Magnetic moments of Ni2AgSn2 (I41/amd)

The starting structure is that of Li2AgSn2 (I41/amd), with Li replaced by Ni.

VASP relaxed the atoms and the lattice in PBE, with PBE PAW potentials (Ni_pv, Ag, Sn_d), a 520 eV cutoff, Gaussian smearing of 0.1 eV and 6×6×6 k-points along the computed cell's own vectors. The spins are collinear and spin–orbit coupling is left out, so no moment has an orbital part. An atom's moment is the part within a sphere round it, so the atoms' moments needn't add up to the cell's.

Computing times, on virtual CPUs of a shared Intel Xeon server
Method | k-points | Work | Runs | Total CPU time
PBE (VASP) | 6×6×6 | 1 cell of 10 atoms, relaxed | 10 | 3.8 h
A total includes any relaxation, mostly from another method's geometry, and further runs for band edges, spin states, other properties or references, whose cells and meshes can differ.

A machine-learned potential finds that the relaxed structure, once disturbed, distorts and gains about 209 meV per atom or more. The PBE formation energy is against the pure elements, each relaxed by the same method, and has no fitted corrections. In a test on known compounds, such values lay typically 0.05 eV per atom from measured enthalpies, and over 0.18 in one case of ten.

The crystal is tetragonal, I41/amd (No. 141, origin choice 1), with a = 4.649 Å, c = 17.251 Å. These and the sites are of the conventional cell, and the computed one has 10 atoms.

Element | Site | Position | Spin moment in PBE (μB)
Ni | 8e | 0, 0, 0.3393 | 0.00
Ag | 4b | 0, 0, 1/2 | 0.00
Sn | 8e | 0, 0, 0.1758 | 0.00

Net spin moment of the 10-atom cell: PBE gives 0.00 μB
Formation energy: PBE gives 0.205 eV/atom
Volume: PBE gives 18.64 Å³ per atom

In PBE the state given has no atom with a moment of 0.1 μB or more, and no gap or one of under 0.1 eV. Its spins started with sizes of 1.5 μB on Ni. The crystal was first relaxed from a start with parallel spins, and two other patterns of signs were then tried at that geometry. Both ended with much the same moments as the first. An order that wasn't tried may lie lower. The relaxation kept the symmetry of the atoms and their starting spins. Any distortions of under 0.02 Å were then averaged out.

As the formation energy is positive, the crystal is unstable against its elements in this method.